Crystal record: PbSc2ZrO6 (I-42m)

This crystal was built from BaSc2ZrO6 (I-42m; itself made from LaAlO3 by substitution) by replacing Ba by Pb.

Structure relaxed by PBEsol in the program VASP. Relaxed separately: the machine-learned potential SevenNet-l3i5.

Computing times, on virtual CPUs of a shared server
Method | k-points | One run
PBEsol (VASP) | 6×6×6 | 2.5 min on 1 CPU
SevenNet-l3i5 | n/a | under 1 s on 1 CPU
One run is the wall time to compute the 10-atom cell from scratch, at fixed geometry with those k-points, plus any analysis of its bands, orbitals and charges, which differs between methods.

A machine-learned potential finds that this structure, once disturbed, distorts and gains at least 122 meV per atom. Spin-orbit coupling is left out of the properties listed below, though the crystal holds Pb. In PBEsol, the conduction edge lies off the points of symmetry and was only roughly located, which at times puts the electron mass 10% or more off.

The crystal is tetragonal (I-42m). Its primitive cell in POSCAR format:
PbSc2ZrO6
1.0
-2.7496 2.7496 4.0924
2.7496 -2.7496 4.0924
2.7496 2.7496 -4.0924
O Sc Zr Pb
6 2 1 1
Direct
0.6335 0.6335 0.6668
0.9667 0.9667 0.3332
0.0333 0.3665 0
0.3665 0.0333 0
0.5 0 0.5
0 0.5 0.5
0.75 0.25 0.5
0.25 0.75 0.5
0 0 0
0.5 0.5 0

Zr has 4 O at 2.09 Å.

Property | PBEsol | SevenNet-l3i5
Band gap (eV) | 2.69 | n/a
Formation energy (eV/atom) | −2.891 | −2.783
Volume per atom (Å³) | 12.38 | 12.87
Harmonic-mean electron mass (m_e) | 1.507 | n/a
Harmonic-mean hole mass (m_e) | 1.36 | n/a

In PBEsol the gap is nearly direct; the valence edge is mainly O p; the conduction edge is mainly Zr d.

At 0 K, SevenNet-l3i5 finds it unstable, with imaginary vibration at the zone centre (down to 247i cm⁻¹).